Relaxed structures: AgBiSF2

Films of AgBiSF2 with (100) faces were cut to different thicknesses. Each has the bulk's composition, and bare surfaces. Indices refer to the conventional cell of the ordered crystal (Cmcm). The in-plane lattice was held at the bulk's, and all atoms relaxed.

AgBiSF2 (Cmcm), relaxed in r2SCAN:
{"group": "Cmcm", "cell": {"a": 3.838, "b": 14.143, "c": 7.263}, "sites": [["Ag", "4a", 0, 0, 0], ["Bi", "4c", 0, 0.2613, 0.25], ["F", "8f", 0, 0.3076, 0.5614], ["S", "4c", 0, 0.104, 0.75]]}

The (100) surface of AgBiSF2 (Cmcm), 3.8 Å film, relaxed in HSE06:
20
Lattice="7.2359 0 0 0 14.5441 0 0 0 14.9061" pbc="T T F"
S 5.427 5.76 5.976
S 1.809 8.784 5.976
Ag 0 7.272 6.325
Ag 3.618 7.272 6.325
F 4.093 2.717 6.666
F 6.761 2.717 6.666
F 0.475 11.827 6.666
F 3.143 11.827 6.666
Bi 1.809 3.257 7.142
Bi 5.427 11.287 7.142
Bi 5.427 4.015 7.764
Bi 1.809 10.529 7.764
F 0.475 4.555 8.24
F 3.143 4.555 8.24
F 4.093 9.989 8.24
F 6.761 9.989 8.24
Ag 0 0 8.581
Ag 3.618 0 8.581
S 1.809 1.512 8.93
S 5.427 13.032 8.93

The (100) surface of AgBiSF2 (Cmcm), 3.8 Å film, relaxed in PBEsol:
20
Lattice="7.2267 0 0 0 14.06 0 0 0 14.9061" pbc="T T F"
S 5.42 5.591 5.967
S 1.807 8.469 5.967
Ag 0 7.03 6.321
Ag 3.613 7.03 6.321
F 4.066 2.572 6.645
F 6.774 2.572 6.645
F 0.452 11.488 6.645
F 3.161 11.488 6.645
Bi 1.807 3.181 7.128
Bi 5.42 10.879 7.128
Bi 5.42 3.849 7.778
Bi 1.807 10.211 7.778
F 0.452 4.458 8.261
F 3.161 4.458 8.261
F 4.066 9.602 8.261
F 6.774 9.602 8.261
Ag 0 0 8.585
Ag 3.613 0 8.585
S 1.807 1.439 8.939
S 5.42 12.621 8.939

The (100) surface of AgBiSF2 (Cmcm), 3.8 Å film, relaxed in r2SCAN:
20
Lattice="7.2629 0 0 0 14.1409 0 0 0 14.9061" pbc="T T F"
S 5.447 5.587 6.003
S 1.816 8.554 6.003
Ag 0 7.07 6.382
Ag 3.631 7.07 6.382
F 4.106 2.568 6.715
F 6.788 2.568 6.715
F 0.475 11.573 6.715
F 3.157 11.573 6.715
Bi 1.816 3.206 7.086
Bi 5.447 10.935 7.086
Bi 5.447 3.864 7.82
Bi 1.816 10.277 7.82
F 0.475 4.503 8.191
F 3.157 4.503 8.191
F 4.106 9.638 8.191
F 6.788 9.638 8.191
Ag 0 0 8.524
Ag 3.631 0 8.524
S 1.816 1.483 8.903
S 5.447 12.657 8.903

The (100) surface of AgBiSF2 (Cmcm), 5.7 Å film, relaxed in HSE06:
30
Lattice="7.2359 0 0 0 14.5441 0 0 0 16.8123" pbc="T T F"
F 0.246 2.19 5.727
F 3.372 2.19 5.727
F 3.864 12.354 5.727
F 6.99 12.354 5.727
Bi 1.809 3.265 6.449
S 5.427 5.765 6.428
S 1.809 8.779 6.428
Bi 5.427 11.279 6.449
Ag 0 7.272 6.719
Ag 3.618 7.272 6.719
Ag 0 0 8.406
Ag 3.618 0 8.406
S 1.809 1.541 8.406
F 0.452 4.247 8.406
F 3.166 4.247 8.406
Bi 5.427 4.201 8.406
Bi 1.809 10.344 8.406
F 4.07 10.297 8.406
F 6.784 10.297 8.406
S 5.427 13.003 8.406
Ag 0 7.272 10.094
Ag 3.618 7.272 10.094
Bi 1.809 3.265 10.363
S 5.427 5.765 10.385
S 1.809 8.779 10.385
Bi 5.427 11.279 10.363
F 0.246 2.19 11.086
F 3.372 2.19 11.086
F 3.864 12.354 11.086
F 6.99 12.354 11.086

The (100) surface of AgBiSF2 (Cmcm), 5.7 Å film, relaxed in PBEsol:
30
Lattice="7.2267 0 0 0 14.06 0 0 0 16.8123" pbc="T T F"
F 0.19 2.197 5.779
F 3.423 2.197 5.779
F 3.804 11.863 5.779
F 7.036 11.863 5.779
Bi 1.807 3.251 6.468
S 5.42 5.593 6.459
S 1.807 8.467 6.459
Bi 5.42 10.809 6.468
Ag 0 7.03 6.869
Ag 3.613 7.03 6.869
Ag 0 0 8.406
Ag 3.613 0 8.406
S 1.807 1.468 8.406
Bi 5.42 3.97 8.406
F 0.463 4.151 8.406
F 3.15 4.151 8.406
F 4.076 9.909 8.406
F 6.764 9.909 8.406
Bi 1.807 10.09 8.406
S 5.42 12.591 8.406
Ag 0 7.03 9.944
Ag 3.613 7.03 9.944
Bi 1.807 3.251 10.344
Bi 5.42 10.809 10.344
S 5.42 5.593 10.353
S 1.807 8.467 10.353
F 0.19 2.197 11.034
F 3.423 2.197 11.034
F 3.804 11.863 11.034
F 7.036 11.863 11.034

The (100) surface of AgBiSF2 (Cmcm), 5.7 Å film, relaxed in r2SCAN:
30
Lattice="7.2629 0 0 0 14.1409 0 0 0 16.8123" pbc="T T F"
F 0.212 2.195 5.798
F 3.419 2.195 5.798
F 3.844 11.946 5.798
F 7.051 11.946 5.798
Bi 1.816 3.276 6.461
S 5.447 5.588 6.458
S 1.816 8.553 6.458
Bi 5.447 10.865 6.461
Ag 0 7.07 6.861
Ag 3.631 7.07 6.861
Ag 0 0 8.406
Ag 3.631 0 8.406
S 1.816 1.515 8.406
Bi 5.447 3.969 8.406
F 0.455 4.193 8.406
F 3.177 4.193 8.406
F 4.086 9.948 8.406
F 6.808 9.948 8.406
Bi 1.816 10.171 8.406
S 5.447 12.626 8.406
Ag 0 7.07 9.952
Ag 3.631 7.07 9.952
Bi 1.816 3.276 10.351
S 5.447 5.588 10.354
S 1.816 8.553 10.354
Bi 5.447 10.865 10.351
F 0.212 2.195 11.014
F 3.419 2.195 11.014
F 3.844 11.946 11.014
F 7.051 11.946 11.014

The (100) surface of AgBiSF2 (Cmcm), 7.6 Å film, relaxed in HSE06:
40
Lattice="7.2359 0 0 0 14.5441 0 0 0 18.7184" pbc="T T F"
S 5.427 5.775 5.978
S 1.809 8.77 5.978
Ag 0 7.272 6.333
Ag 3.618 7.272 6.333
F 4.033 2.718 6.412
F 6.821 2.718 6.412
F 0.415 11.826 6.412
F 3.203 11.826 6.412
Bi 1.809 3.321 6.812
Bi 5.427 11.223 6.812
Bi 5.427 3.918 7.676
Bi 1.809 10.626 7.676
F 0.505 4.472 8.104
F 3.113 4.472 8.104
F 4.123 10.072 8.104
F 6.731 10.072 8.104
Ag 0 0 8.292
Ag 3.618 0 8.292
S 1.809 1.495 8.553
S 5.427 13.05 8.553
S 5.427 5.778 10.166
S 1.809 8.767 10.166
Ag 0 7.272 10.427
Ag 3.618 7.272 10.427
F 4.123 2.8 10.614
F 6.731 2.8 10.614
F 0.505 11.744 10.614
F 3.113 11.744 10.614
Bi 1.809 3.354 11.043
Bi 5.427 11.19 11.043
Bi 5.427 3.951 11.907
Bi 1.809 10.594 11.907
F 0.415 4.554 12.306
F 3.203 4.554 12.306
F 4.033 9.99 12.306
F 6.821 9.99 12.306
Ag 0 0 12.386
Ag 3.618 0 12.386
S 1.809 1.498 12.741
S 5.427 13.047 12.741

The (100) surface of AgBiSF2 (Cmcm), 7.6 Å film, relaxed in PBEsol:
40
Lattice="7.2267 0 0 0 14.06 0 0 0 18.7184" pbc="T T F"
S 5.42 5.63 6.238
S 1.807 8.43 6.238
F 3.972 2.555 6.472
F 6.868 2.555 6.472
F 0.359 11.505 6.472
F 3.254 11.505 6.472
Ag 0 7.03 6.739
Ag 3.613 7.03 6.739
Bi 1.807 3.236 6.86
Bi 5.42 10.824 6.86
Bi 5.42 3.665 7.841
Bi 1.807 10.395 7.841
F 0.501 4.318 8.25
F 3.113 4.318 8.25
F 4.114 9.742 8.25
F 6.726 9.742 8.25
Ag 0 0 8.657
Ag 3.613 0 8.657
S 1.807 1.446 8.688
S 5.42 12.614 8.688
S 5.42 5.584 10.031
S 1.807 8.476 10.031
Ag 0 7.03 10.061
Ag 3.613 7.03 10.061
F 4.114 2.712 10.468
F 6.726 2.712 10.468
F 0.501 11.348 10.468
F 3.113 11.348 10.468
Bi 1.807 3.365 10.877
Bi 5.42 10.695 10.877
Bi 5.42 3.794 11.859
Bi 1.807 10.266 11.859
Ag 0 0 11.979
Ag 3.613 0 11.979
F 0.359 4.475 12.247
F 3.254 4.475 12.247
F 3.972 9.585 12.247
F 6.868 9.585 12.247
S 1.807 1.4 12.481
S 5.42 12.66 12.481

The (100) surface of AgBiSF2 (Cmcm), 7.6 Å film, relaxed in r2SCAN:
40
Lattice="7.2629 0 0 0 14.1409 0 0 0 18.7184" pbc="T T F"
S 5.447 5.627 6.201
S 1.816 8.514 6.201
F 4.006 2.574 6.472
F 6.888 2.574 6.472
F 0.375 11.567 6.472
F 3.257 11.567 6.472
Ag 0 7.07 6.707
Ag 3.631 7.07 6.707
Bi 1.816 3.272 6.829
Bi 5.447 10.869 6.829
Bi 5.447 3.681 7.812
Bi 1.816 10.46 7.812
F 0.506 4.353 8.199
F 3.126 4.353 8.199
F 4.137 9.788 8.199
F 6.757 9.788 8.199
Ag 0 0 8.518
Ag 3.631 0 8.518
S 1.816 1.472 8.625
S 5.447 12.669 8.625
S 5.447 5.598 10.094
S 1.816 8.543 10.094
Ag 0 7.07 10.2
Ag 3.631 7.07 10.2
F 4.137 2.717 10.52
F 6.757 2.717 10.52
F 0.506 11.424 10.52
F 3.126 11.424 10.52
Bi 1.816 3.389 10.906
Bi 5.447 10.752 10.906
Bi 5.447 3.798 11.889
Bi 1.816 10.343 11.889
Ag 0 0 12.011
Ag 3.631 0 12.011
F 0.375 4.497 12.246
F 3.257 4.497 12.246
F 4.006 9.644 12.246
F 6.888 9.644 12.246
S 1.816 1.443 12.517
S 5.447 12.697 12.517
